Relaxed structures: Ta2AuAl

In Ta2AuAl, every Ta atom was replaced by V, Nb or Hf. Each began in the structure of Ta2AuAl, and the atoms and the lattice relaxed within its symmetry.

Ta2AuAl (I4/mmm), relaxed in PBEsol (VASP):
{"group": "I4/mmm", "cell": {"a": 3.896, "c": 8.695}, "sites": [["Al", "2a", 0, 0, 0], ["Au", "2b", 0, 0, 0.5], ["Ta", "4d", 0, 0.5, 0.25]]}

Ta2AuAl (I4/mmm), relaxed in LDA (GPAW):
{"group": "I4/mmm", "cell": {"a": 3.865, "c": 8.658}, "sites": [["Al", "2a", 0, 0, 0], ["Au", "2b", 0, 0, 0.5], ["Ta", "4d", 0, 0.5, 0.25]]}

Ta2AuAl (I4/mmm), relaxed in vdW-DF3-opt1 (Quantum ESPRESSO):
{"group": "I4/mmm", "cell": {"a": 3.901, "c": 8.727}, "sites": [["Al", "2a", 0, 0, 0], ["Au", "2b", 0, 0, 0.5], ["Ta", "4d", 0, 0.5, 0.25]]}

Ta2AuAl (I4/mmm), relaxed in rSCAN (VASP):
{"group": "I4/mmm", "cell": {"a": 3.912, "c": 8.77}, "sites": [["Al", "2a", 0, 0, 0], ["Au", "2b", 0, 0, 0.5], ["Ta", "4d", 0, 0.5, 0.25]]}

Ta2AuAl (I4/mmm), relaxed in HSE12 (VASP):
{"group": "I4/mmm", "cell": {"a": 3.895, "c": 8.755}, "sites": [["Al", "2a", 0, 0, 0], ["Au", "2b", 0, 0, 0.5], ["Ta", "4d", 0, 0.5, 0.25]]}

Ta2AuAl (I4/mmm), relaxed in HSE06 (VASP):
{"group": "I4/mmm", "cell": {"a": 3.905, "c": 8.759}, "sites": [["Al", "2a", 0, 0, 0], ["Au", "2b", 0, 0, 0.5], ["Ta", "4d", 0, 0.5, 0.25]]}

V2AuAl (I4/mmm), relaxed in PBEsol (VASP):
{"group": "I4/mmm", "cell": {"a": 3.654, "c": 8.457}, "sites": [["Al", "2a", 0, 0, 0], ["Au", "2b", 0, 0, 0.5], ["V", "4d", 0, 0.5, 0.25]]}

V2AuAl (I4/mmm), relaxed in vdW-DF3-opt1 (Quantum ESPRESSO):
{"group": "I4/mmm", "cell": {"a": 3.659, "c": 8.489}, "sites": [["Al", "2a", 0, 0, 0], ["Au", "2b", 0, 0, 0.5], ["V", "4d", 0, 0.5, 0.25]]}

V2AuAl (I4/mmm), relaxed in rSCAN (VASP):
{"group": "I4/mmm", "cell": {"a": 3.664, "c": 8.544}, "sites": [["Al", "2a", 0, 0, 0], ["Au", "2b", 0, 0, 0.5], ["V", "4d", 0, 0.5, 0.25]]}

V2AuAl (I4/mmm), relaxed in HSE06 (VASP):
{"group": "I4/mmm", "cell": {"a": 3.647, "c": 8.574}, "sites": [["Al", "2a", 0, 0, 0], ["Au", "2b", 0, 0, 0.5], ["V", "4d", 0, 0.5, 0.25]]}

Nb2AuAl (I4/mmm), relaxed in PBEsol (VASP):
{"group": "I4/mmm", "cell": {"a": 3.871, "c": 8.772}, "sites": [["Al", "2a", 0, 0, 0], ["Au", "2b", 0, 0, 0.5], ["Nb", "4d", 0, 0.5, 0.25]]}

Nb2AuAl (I4/mmm), relaxed in vdW-DF3-opt1 (Quantum ESPRESSO):
{"group": "I4/mmm", "cell": {"a": 3.881, "c": 8.814}, "sites": [["Al", "2a", 0, 0, 0], ["Au", "2b", 0, 0, 0.5], ["Nb", "4d", 0, 0.5, 0.25]]}

Nb2AuAl (I4/mmm), relaxed in rSCAN (VASP):
{"group": "I4/mmm", "cell": {"a": 3.891, "c": 8.857}, "sites": [["Al", "2a", 0, 0, 0], ["Au", "2b", 0, 0, 0.5], ["Nb", "4d", 0, 0.5, 0.25]]}

Nb2AuAl (I4/mmm), relaxed in HSE06 (VASP):
{"group": "I4/mmm", "cell": {"a": 3.888, "c": 8.808}, "sites": [["Al", "2a", 0, 0, 0], ["Au", "2b", 0, 0, 0.5], ["Nb", "4d", 0, 0.5, 0.25]]}

Hf2AuAl (I4/mmm), relaxed in PBEsol (VASP):
{"group": "I4/mmm", "cell": {"a": 4.197, "c": 8.288}, "sites": [["Al", "2a", 0, 0, 0], ["Au", "2b", 0, 0, 0.5], ["Hf", "4d", 0, 0.5, 0.25]]}

Hf2AuAl (I4/mmm), relaxed in LDA (GPAW):
{"group": "I4/mmm", "cell": {"a": 4.159, "c": 8.265}, "sites": [["Al", "2a", 0, 0, 0], ["Au", "2b", 0, 0, 0.5], ["Hf", "4d", 0, 0.5, 0.25]]}

Hf2AuAl (I4/mmm), relaxed in vdW-DF3-opt1 (Quantum ESPRESSO):
{"group": "I4/mmm", "cell": {"a": 4.204, "c": 8.311}, "sites": [["Al", "2a", 0, 0, 0], ["Au", "2b", 0, 0, 0.5], ["Hf", "4d", 0, 0.5, 0.25]]}

Hf2AuAl (I4/mmm), relaxed in rSCAN (VASP):
{"group": "I4/mmm", "cell": {"a": 4.243, "c": 8.274}, "sites": [["Al", "2a", 0, 0, 0], ["Au", "2b", 0, 0, 0.5], ["Hf", "4d", 0, 0.5, 0.25]]}

Hf2AuAl (I4/mmm), relaxed in HSE12 (VASP):
{"group": "I4/mmm", "cell": {"a": 4.287, "c": 8.114}, "sites": [["Al", "2a", 0, 0, 0], ["Au", "2b", 0, 0, 0.5], ["Hf", "4d", 0, 0.5, 0.25]]}

Hf2AuAl (I4/mmm), relaxed in HSE06 (VASP):
{"group": "I4/mmm", "cell": {"a": 4.29, "c": 8.141}, "sites": [["Al", "2a", 0, 0, 0], ["Au", "2b", 0, 0, 0.5], ["Hf", "4d", 0, 0.5, 0.25]]}

V2AuAl (I4/mmm), held on the lattice of Ta2AuAl, relaxed in r2SCAN (VASP):
{"group": "I4/mmm", "cell": {"a": 3.913, "c": 8.767}, "sites": [["Al", "2a", 0, 0, 0], ["Au", "2b", 0, 0, 0.5], ["V", "4d", 0, 0.5, 0.25]]}

V2AuAl (I4/mmm), held on the lattice of Ta2AuAl, relaxed in PBEsol (VASP):
{"group": "I4/mmm", "cell": {"a": 3.896, "c": 8.695}, "sites": [["Al", "2a", 0, 0, 0], ["Au", "2b", 0, 0, 0.5], ["V", "4d", 0, 0.5, 0.25]]}

V2AuAl (I4/mmm), held on the lattice of Ta2AuAl, relaxed in vdW-DF3-opt1 (Quantum ESPRESSO):
{"group": "I4/mmm", "cell": {"a": 3.901, "c": 8.727}, "sites": [["Al", "2a", 0, 0, 0], ["Au", "2b", 0, 0, 0.5], ["V", "4d", 0, 0.5, 0.25]]}

V2AuAl (I4/mmm), held on the lattice of Ta2AuAl, relaxed in rSCAN (VASP):
{"group": "I4/mmm", "cell": {"a": 3.911, "c": 8.77}, "sites": [["Al", "2a", 0, 0, 0], ["Au", "2b", 0, 0, 0.5], ["V", "4d", 0, 0.5, 0.25]]}
